Relaxed structures: CaSn2Bi2

In CaSn2Bi2, a fraction x of the Bi atoms was replaced by Sb. Every composition used one cell of 20 atoms with 8 of these sites, and the atoms and the lattice relaxed.

CaSn2Bi2 (P21/m), relaxed in PBEsol (VASP) (doubtful: the k-mesh, or the interpolation on it, may be too coarse):
{"group": "P2_1/m", "cell": {"a": 4.816, "b": 4.596, "c": 13.103, "beta": 100.55}, "sites": [["Bi", "2e", 0.2521, 0.75, 0.5036], ["Bi", "2e", 0.3643, 0.25, 0.7294], ["Ca", "2e", 0.1526, 0.25, 0.305], ["Sn", "2e", 0.0464, 0.75, 0.0896], ["Sn", "2e", 0.4516, 0.75, 0.9035]]}

CaSn2BiSb (P21/m), relaxed in PBEsol (VASP) (doubtful: the k-mesh, or the interpolation on it, may be too coarse):
{"group": "P2_1/m", "cell": {"a": 4.726, "b": 4.534, "c": 13.148, "beta": 100.28}, "sites": [["Bi", "2e", 0.2516, 0.75, 0.5032], ["Ca", "2e", 0.1526, 0.25, 0.3055], ["Sb", "2e", 0.3654, 0.25, 0.7315], ["Sn", "2e", 0.0485, 0.75, 0.0928], ["Sn", "2e", 0.451, 0.75, 0.9009]]}

Ca2Sn4BiSb3 (Pm), relaxed in PBEsol (VASP) (doubtful: the k-mesh, or the interpolation on it, may be too coarse):
{"group": "Pm", "cell": {"a": 4.641, "b": 4.513, "c": 13.239, "beta": 99.98}, "sites": [["Bi", "1a", 0.7492, 0, 0.498], ["Ca", "1a", 0.1555, 0, 0.3112], ["Ca", "1b", 0.8453, 0.5, 0.689], ["Sb", "1a", 0.3655, 0, 0.7298], ["Sb", "1b", 0.251, 0.5, 0.5016], ["Sb", "1b", 0.6352, 0.5, 0.2701], ["Sn", "1a", 0.546, 0, 0.1001], ["Sn", "1a", 0.954, 0, 0.9047], ["Sn", "1b", 0.0458, 0.5, 0.0963], ["Sn", "1b", 0.4525, 0.5, 0.8991]]}

CaSn2Sb2 (P21/m), relaxed in PBEsol (VASP) (doubtful: the k-mesh, or the interpolation on it, may be too coarse):
{"group": "P2_1/m", "cell": {"a": 4.585, "b": 4.49, "c": 13.268, "beta": 99.79}, "sites": [["Ca", "2e", 0.1582, 0.25, 0.317], ["Sb", "2e", 0.2509, 0.75, 0.5014], ["Sb", "2e", 0.3641, 0.25, 0.7283], ["Sn", "2e", 0.0458, 0.75, 0.0975], ["Sn", "2e", 0.4533, 0.75, 0.8977]]}
